Relaxed structures: CrPtNi3

Films of CrPtNi3 with (100) faces were cut to different thicknesses. Each has the bulk's composition, and bare surfaces. Indices refer to the conventional cell of the ordered crystal (C2/m). The in-plane lattice was held at the bulk's, and all atoms relaxed.

CrPtNi3 (C2/m), relaxed in PBEsol:
{"group": "C2/m", "cell": {"a": 12.912, "b": 3.598, "c": 5.036, "beta": 101.37}, "sites": [["Cr", "4i", 0.0011, 0, 0.273], ["Ni", "4i", 0.0994, 0.5, 0.5502], ["Ni", "4i", 0.1996, 0, 0.8393], ["Ni", "4i", 0.2021, 0, 0.3592], ["Pt", "4i", 0.1031, 0.5, 0.0519]]}

CrPtNi3 (C2/m), relaxed in r2SCAN+rVV10:
{"group": "C2/m", "cell": {"a": 12.908, "b": 3.603, "c": 5.035, "beta": 101.4}, "sites": [["Cr", "4i", 0.0013, 0, 0.2752], ["Ni", "4i", 0.0996, 0.5, 0.55], ["Ni", "4i", 0.1994, 0, 0.838], ["Ni", "4i", 0.2024, 0, 0.3596], ["Pt", "4i", 0.1034, 0.5, 0.0518]]}

The (100) surface of CrPtNi3 (C2/m), 6.3 Å film, relaxed in r2SCAN:
10
Lattice="3.6158 0 0 0 5.0502 0 0 0 18.1158" pbc="T T F"
Ni 1.808 2.619 6.66
Ni 1.808 4.985 6.66
Pt 0 1.277 7.705
Ni 0 3.802 7.814
Cr 1.808 2.653 9.058
Cr 1.808 4.95 9.058
Ni 0 3.802 10.302
Pt 0 1.277 10.411
Ni 1.808 2.619 11.455
Ni 1.808 4.985 11.455

The (100) surface of CrPtNi3 (C2/m), 6.3 Å film, relaxed in PBEsol:
10
Lattice="3.5978 0 0 0 5.0364 0 0 0 18.1158" pbc="T T F"
Ni 1.799 2.607 6.659
Ni 1.799 4.976 6.659
Pt 0 1.273 7.715
Ni 0 3.791 7.82
Cr 1.799 2.632 9.058
Cr 1.799 4.951 9.058
Ni 0 3.791 10.296
Pt 0 1.273 10.401
Ni 1.799 2.607 11.457
Ni 1.799 4.976 11.457

The (100) surface of CrPtNi3 (C2/m), 6.3 Å film, relaxed in r2SCAN+rVV10:
10
Lattice="3.6036 0 0 0 5.0351 0 0 0 18.1158" pbc="T T F"
Ni 1.802 2.61 6.659
Ni 1.802 4.971 6.659
Pt 0 1.273 7.708
Ni 0 3.79 7.816
Cr 1.802 2.644 9.058
Cr 1.802 4.937 9.058
Ni 0 3.79 10.3
Pt 0 1.273 10.408
Ni 1.802 2.61 11.457
Ni 1.802 4.971 11.457

The (100) surface of CrPtNi3 (C2/m), 12.7 Å film, relaxed in r2SCAN:
20
Lattice="3.6158 0 0 0 5.0502 0 0 0 24.4446" pbc="T T F"
Ni 1.808 2.63 6.634
Ni 1.808 4.984 6.639
Pt 0 1.283 7.689
Ni 0 3.808 7.819
Cr 1.808 2.668 9.005
Cr 1.808 4.948 9.018
Ni 0 3.81 10.327
Pt 0 1.282 10.356
Ni 1.808 2.602 11.586
Ni 1.808 5.032 11.613
Ni 0 3.848 12.832
Ni 0 1.228 12.858
Ni 1.808 0.021 14.118
Pt 1.808 2.548 14.089
Cr 0 1.162 15.44
Cr 0 3.932 15.426
Ni 1.808 0.022 16.626
Pt 1.808 2.548 16.756
Ni 0 1.2 17.811
Ni 0 3.897 17.805

The (100) surface of CrPtNi3 (C2/m), 12.7 Å film, relaxed in PBEsol:
20
Lattice="3.5978 0 0 0 5.0364 0 0 0 24.4446" pbc="T T F"
Ni 1.799 2.617 6.644
Ni 1.799 4.975 6.649
Pt 0 1.278 7.709
Ni 0 3.796 7.837
Cr 1.799 2.646 9.021
Cr 1.799 4.948 9.033
Ni 0 3.797 10.331
Pt 0 1.277 10.359
Ni 1.799 2.589 11.588
Ni 1.799 5.02 11.613
Ni 0 3.836 12.832
Ni 0 1.23 12.856
Ni 1.799 0.023 14.114
Pt 1.799 2.542 14.086
Cr 0 1.174 15.423
Cr 0 3.909 15.412
Ni 1.799 0.023 16.608
Pt 1.799 2.542 16.736
Ni 0 1.203 17.801
Ni 0 3.882 17.796

The (100) surface of CrPtNi3 (C2/m), 12.7 Å film, relaxed in r2SCAN+rVV10:
20
Lattice="3.6036 0 0 0 5.0351 0 0 0 24.4446" pbc="T T F"
Ni 1.802 2.621 6.642
Ni 1.802 4.97 6.648
Pt 0 1.278 7.702
Ni 0 3.796 7.832
Cr 1.802 2.658 9.016
Cr 1.802 4.935 9.03
Ni 0 3.798 10.334
Pt 0 1.279 10.362
Ni 1.802 2.594 11.588
Ni 1.802 5.017 11.617
Ni 0 3.836 12.828
Ni 0 1.225 12.857
Ni 1.802 0.021 14.111
Pt 1.802 2.54 14.083
Cr 0 1.161 15.428
Cr 0 3.918 15.415
Ni 1.802 0.022 16.613
Pt 1.802 2.54 16.742
Ni 0 1.198 17.802
Ni 0 3.884 17.797

The (100) surface of CrPtNi3 (C2/m), 19.0 Å film, relaxed in r2SCAN:
30
Lattice="3.6158 0 0 0 5.0502 0 0 0 30.7735" pbc="T T F"
Ni 1.808 2.631 6.627
Ni 1.808 4.983 6.632
Pt 0 1.282 7.679
Ni 0 3.808 7.813
Cr 1.808 2.667 8.994
Cr 1.808 4.949 9.011
Pt 0 1.283 10.349
Ni 0 3.807 10.321
Ni 1.808 2.598 11.576
Ni 1.808 5.031 11.602
Ni 0 3.852 12.819
Ni 0 1.222 12.851
Ni 1.808 0.024 14.124
Pt 1.808 2.55 14.077
Cr 0 1.163 15.4
Cr 0 3.943 15.374
Ni 1.808 0.033 16.649
Pt 1.808 2.557 16.696
Ni 0 3.885 17.922
Ni 0 1.255 17.955
Ni 1.808 0.076 19.172
Ni 1.808 2.509 19.198
Pt 0 3.824 20.425
Ni 0 1.3 20.453
Cr 1.808 0.158 21.762
Cr 1.808 2.44 21.779
Ni 0 1.299 22.96
Pt 0 3.825 23.094
Ni 1.808 0.124 24.141
Ni 1.808 2.476 24.146

The (100) surface of CrPtNi3 (C2/m), 19.0 Å film, relaxed in PBEsol:
30
Lattice="3.5978 0 0 0 5.0364 0 0 0 30.7735" pbc="T T F"
Ni 1.799 2.618 6.645
Ni 1.799 4.975 6.65
Pt 0 1.278 7.708
Ni 0 3.797 7.839
Cr 1.799 2.646 9.019
Cr 1.799 4.948 9.034
Ni 0 3.796 10.334
Pt 0 1.278 10.36
Ni 1.799 2.587 11.587
Ni 1.799 5.02 11.612
Ni 0 3.841 12.829
Ni 0 1.227 12.857
Ni 1.799 0.026 14.131
Pt 1.799 2.545 14.083
Cr 0 1.175 15.397
Cr 0 3.918 15.377
Ni 1.799 0.03 16.643
Pt 1.799 2.548 16.69
Ni 0 1.252 17.945
Ni 0 3.866 17.917
Ni 1.799 0.073 19.161
Ni 1.799 2.506 19.187
Ni 0 1.297 20.44
Pt 0 3.815 20.413
Cr 1.799 0.145 21.74
Cr 1.799 2.447 21.754
Ni 0 1.296 22.934
Pt 0 3.815 23.065
Ni 1.799 0.118 24.124
Ni 1.799 2.475 24.128

The (100) surface of CrPtNi3 (C2/m), 19.0 Å film, relaxed in r2SCAN+rVV10:
30
Lattice="3.6036 0 0 0 5.0351 0 0 0 30.7735" pbc="T T F"
Ni 1.802 2.621 6.646
Ni 1.802 4.969 6.651
Pt 0 1.278 7.703
Ni 0 3.796 7.836
Cr 1.802 2.656 9.016
Cr 1.802 4.936 9.033
Ni 0 3.795 10.338
Pt 0 1.278 10.365
Ni 1.802 2.59 11.588
Ni 1.802 5.016 11.617
Ni 0 3.84 12.825
Ni 0 1.219 12.859
Ni 1.802 0.024 14.127
Pt 1.802 2.543 14.081
Cr 0 1.163 15.4
Cr 0 3.929 15.373
Ni 1.802 0.033 16.646
Pt 1.802 2.549 16.693
Ni 0 1.252 17.948
Ni 0 3.873 17.914
Ni 1.802 0.075 19.157
Ni 1.802 2.501 19.186
Ni 0 1.296 20.436
Pt 0 3.813 20.409
Cr 1.802 0.156 21.741
Cr 1.802 2.436 21.758
Ni 0 1.295 22.937
Pt 0 3.814 23.07
Ni 1.802 0.123 24.123
Ni 1.802 2.471 24.128
